Trigonal ZnCoPd6 from first principles

ZnCoPd6 was built from MnPd3 (P63/mmc) by replacing Mn by Zn, then making a 2 + 2 superlattice of Zn and Co (0001) planes.

How was it computed?
Structure relaxed by PBEsol in our DFT code. Also run on that structure: the hybrid HSE06 (our DFT code). Relaxed separately: the machine-learned potential SevenNet-l3i5.

Computing times, on virtual CPUs of a shared AMD EPYC server
Method | k-points | One run
PBEsol (our DFT code) | 7×7×4 | 2.3 min on 1 CPU
r2SCAN (VASP) | 7×7×4 | not given
HSE06 (our DFT code) | 7×7×4 | 5.4 min on 16 CPUs
SevenNet-l3i5 | n/a | under 1 s on 1 CPU
PBEsol+DMFT (w2dynamics) | 8×8×4 | not given
One run is the wall time to compute the 16-atom cell from scratch, at fixed geometry with those k-points, plus any analysis of its bands, orbitals and charges, which differs between methods. DMFT's k-points and times are for primitive cells, which can have fewer atoms, and one run covers its bands and all the iterations of its loop.

HSE06 tends to make a metal's bands too wide and its moments too large, so a GGA is often nearer to measurement. Bulk ZnCoPd6 (2 + 2 superlattice) was computed with parallel spins. At its relaxed geometry under PBEsol, one antiparallel start ends about 70 meV per magnetic atom higher, and no other order was tried.

What does the calculation predict?
Property | PBEsol | HSE06 | SevenNet-l3i5
Formation energy (eV/atom) | −0.114 | n/a | −0.141
Spin moment per atom (μB) | 0.39 | 0.44 | n/a
Volume per atom (Å³) | 13.99 | n/a | 14.77
Bulk modulus (GPa) | n/a | n/a | 173

It has no band gap in PBEsol, and the states at the Fermi level are mainly Pd d and Co d. It has none in HSE06 either. Dynamical mean-field theory (PBEsol+DMFT in w2dynamics; U = 7.3 eV and J = 0.88 eV on Co d; U = 5.1 eV and J = 0.7 eV on Pd d) describes the paramagnet at 600 K. Such results depend on U and J. The paramagnet is a bad metal, in which d electrons of Co scatter too strongly to form quasiparticles, so it has no mass enhancement. It has unscreened d moments of up to 1.9 μB.

What is known of its stability?
At 0 K, PBEsol finds no imaginary vibration at the zone centre.

Where are the atoms?
The crystal is trigonal (P-3m1). Its primitive cell in POSCAR format:
ZnCoPd6
1.0
5.4153 0 0
-2.7077 4.6898 0
0 0 8.8151
Co Zn Pd
2 2 12
Direct
0.6667 0.3333 0.1253
0.3333 0.6667 0.3747
0.6667 0.3333 0.6251
0.3333 0.6667 0.8749
0.6625 0.8312 0.1265
0.6627 0.8314 0.6231
0.3375 0.1688 0.3735
0.3373 0.1686 0.8769
0.8312 0.6625 0.3735
0.8314 0.6627 0.8769
0.1688 0.3375 0.1265
0.1686 0.3373 0.6231
0.1688 0.8312 0.1265
0.1686 0.8314 0.6231
0.8312 0.1688 0.3735
0.8314 0.1686 0.8769